Crystal record: NiRhIn2 (Fm-3m)

This crystal was modelled from NiIn (Pm-3m) by replacing 50% of the Ni by Rh in an ordered pattern.

How was it computed?
VASP relaxed the cell in r2SCAN, with PBE PAW potentials (Ni, Rh_pv, In_d), a 450 eV cutoff, Gaussian smearing of 0.1 eV. A copy was also relaxed with the hybrid HSE06 (VASP).

Computing times, on virtual CPUs of a shared Intel Xeon server
Method | k-points | One run
r2SCAN (VASP) | 12×12×12 | 4.5 min on 1 CPU
r2SCAN+rVV10 (VASP) | 12×12×12 | 3.5 min on 2 CPUs
HSE06 (VASP) | 10×10×10 | 17 min on 16 CPUs
One run is the wall time to compute the 4-atom cell from scratch, at fixed geometry with those k-points, plus any analysis of its bands, orbitals and charges, which differs between methods. HSE06 (VASP) takes its exact exchange from every second k-point along each axis.

r2SCAN: This metal's shear constants change too much with the k-mesh or smearing to give. The properties listed below are for a state with no moment on Ni. The thermal expansion is from quasi-harmonic theory to first order, for the perfect crystal. Against 74 measured crystals, r2SCAN's mean coefficient was typically 10% off, and one time in ten 30% or more. PBEsol's was no worse, at 9% and 21%. The phonons were computed in supercells, with k-meshes of their own and a smearing of 0.3 eV. The heat capacity is that of harmonic phonons and any free electrons at the static lattice, with the work of expansion. Against 65 measured crystals, the heat capacity in r2SCAN or PBEsol was typically 1.5% off, and one time in ten 5% or more. HSE06 tends to make a metal's bands too wide and its moments too large, so a GGA is often nearer to measurement.

Where are the atoms?
data_NiRhIn2
_symmetry_space_group_name_H-M 'Fm-3m'
_symmetry_Int_Tables_number 225
_cell_length_a 6.346
_cell_length_b 6.346
_cell_length_c 6.346
_cell_angle_alpha 90
_cell_angle_beta 90
_cell_angle_gamma 90
loop_
_atom_site_label
_atom_site_fract_x
_atom_site_fract_y
_atom_site_fract_z
Rh1 0 0 0
Ni1 0 0 0.5
In1 0.25 0.25 0.25

What does the calculation predict?
Property | Method and value
Formation energy (eV/atom) | r2SCAN gives −0.281, HSE06 gives −0.397
Volume per atom (Å³) | r2SCAN gives 15.97, HSE06 gives 15.87
Mean linear thermal expansion coefficient at 300 K (10⁻⁶/K) | r2SCAN gives 14.9
Heat capacity at constant pressure at 300 K (J/(K·mol of atoms)) | r2SCAN gives 25.4

It has no band gap in r2SCAN, and the states at the Fermi level are mainly Ni d and Rh d. It has none in HSE06 either.

What is known of its stability?
At 0 K, r2SCAN finds no imaginary vibration at the zone centre, though the machine-learned potential PET-OMAD-S finds almost no stiffness against one strain. Its r2SCAN energy of mixing from NiIn and RhIn in the Pm-3m structure is +33 meV/atom.